Relaxed structures: Cd2Zn6S7Se

Biaxial strain was applied to Cd2Zn6S7Se in the (010) plane. Positive strain is tensile. Indices refer to the conventional cell of the ordered crystal (Cm). On the hexagonal axes of the simpler crystal in which S and Se aren't told apart, (010) is of the type {11-20}. The atoms and the rest of the lattice relaxed, so that the only stress is the imposed one.

Cd2Zn6S7Se (Cm), -0.75% biaxial strain in the (010) plane, relaxed in PBEsol (VASP):
{"group": "Cm", "cell": {"a": 26.354, "b": 3.909, "c": 6.672, "beta": 104.66}, "sites": [["Cd", "2a", 0.1266, 0, 0.4613], ["Cd", "2a", 0.1287, 0.5, 0.9612], ["S", "2a", 0.0869, 0, 0.759], ["S", "2a", 0.0874, 0.5, 0.2542], ["S", "2a", 0.225, 0, 0.556], ["S", "2a", 0.2265, 0.5, 0.0582], ["S", "2a", 0.3445, 0, 0.011], ["S", "2a", 0.3452, 0.5, 0.5161], ["S", "2a", 0.466, 0, 0.7959], ["Se", "2a", 0.4659, 0.5, 0.2978], ["Zn", "2a", 0.2538, 0, 0.9182], ["Zn", "2a", 0.2541, 0.5, 0.4225], ["Zn", "2a", 0.3711, 0.5, 0.2046], ["Zn", "2a", 0.3746, 0, 0.7083], ["Zn", "2a", 0.4965, 0.5, 0.673], ["Zn", "2a", 0.4973, 0, 0.1528]]}

Cd2Zn6S7Se (Cm), +0.75% biaxial strain in the (010) plane, relaxed in PBEsol (VASP):
{"group": "Cm", "cell": {"a": 26.752, "b": 3.855, "c": 6.773, "beta": 104.66}, "sites": [["Cd", "2a", 0.1269, 0, 0.4619], ["Cd", "2a", 0.1289, 0.5, 0.9619], ["S", "2a", 0.0866, 0, 0.754], ["S", "2a", 0.0871, 0.5, 0.2493], ["S", "2a", 0.2247, 0, 0.5593], ["S", "2a", 0.226, 0.5, 0.0613], ["S", "2a", 0.3442, 0, 0.0067], ["S", "2a", 0.3448, 0.5, 0.5117], ["S", "2a", 0.4657, 0, 0.8001], ["Se", "2a", 0.4656, 0.5, 0.3018], ["Zn", "2a", 0.2541, 0, 0.9189], ["Zn", "2a", 0.2544, 0.5, 0.423], ["Zn", "2a", 0.3715, 0.5, 0.2045], ["Zn", "2a", 0.375, 0, 0.7081], ["Zn", "2a", 0.4968, 0.5, 0.6738], ["Zn", "2a", 0.4976, 0, 0.1539]]}

Cd2Zn6S7Se (Cm), +1.5% biaxial strain in the (010) plane, relaxed in PBEsol (VASP):
{"group": "Cm", "cell": {"a": 26.951, "b": 3.83, "c": 6.823, "beta": 104.66}, "sites": [["Cd", "2a", 0.1269, 0, 0.4623], ["Cd", "2a", 0.1289, 0.5, 0.9624], ["S", "2a", 0.0865, 0, 0.752], ["S", "2a", 0.087, 0.5, 0.2473], ["S", "2a", 0.2245, 0, 0.5607], ["S", "2a", 0.2258, 0.5, 0.0626], ["S", "2a", 0.344, 0, 0.0049], ["S", "2a", 0.3447, 0.5, 0.5098], ["S", "2a", 0.4656, 0, 0.8017], ["Se", "2a", 0.4655, 0.5, 0.3033], ["Zn", "2a", 0.2543, 0, 0.9192], ["Zn", "2a", 0.2546, 0.5, 0.4233], ["Zn", "2a", 0.3717, 0.5, 0.2044], ["Zn", "2a", 0.3751, 0, 0.708], ["Zn", "2a", 0.497, 0.5, 0.6739], ["Zn", "2a", 0.4978, 0, 0.1541]]}

Cd2Zn6S7Se (Cm), +1.5% biaxial strain in the (010) plane, other dimensions held, relaxed in PBEsol (VASP):
{"group": "Cm", "cell": {"a": 26.951, "b": 3.881, "c": 6.823, "beta": 104.66}, "sites": [["Cd", "2a", 0.1267, 0, 0.4617], ["Cd", "2a", 0.1286, 0.5, 0.9618], ["S", "2a", 0.0867, 0, 0.7541], ["S", "2a", 0.0872, 0.5, 0.2496], ["S", "2a", 0.2246, 0, 0.5592], ["S", "2a", 0.2259, 0.5, 0.061], ["S", "2a", 0.3441, 0, 0.0069], ["S", "2a", 0.3448, 0.5, 0.5116], ["S", "2a", 0.4658, 0, 0.8003], ["Se", "2a", 0.4657, 0.5, 0.3016], ["Zn", "2a", 0.2542, 0, 0.9189], ["Zn", "2a", 0.2544, 0.5, 0.4229], ["Zn", "2a", 0.3716, 0.5, 0.2046], ["Zn", "2a", 0.375, 0, 0.7082], ["Zn", "2a", 0.4969, 0.5, 0.6736], ["Zn", "2a", 0.4977, 0, 0.154]]}
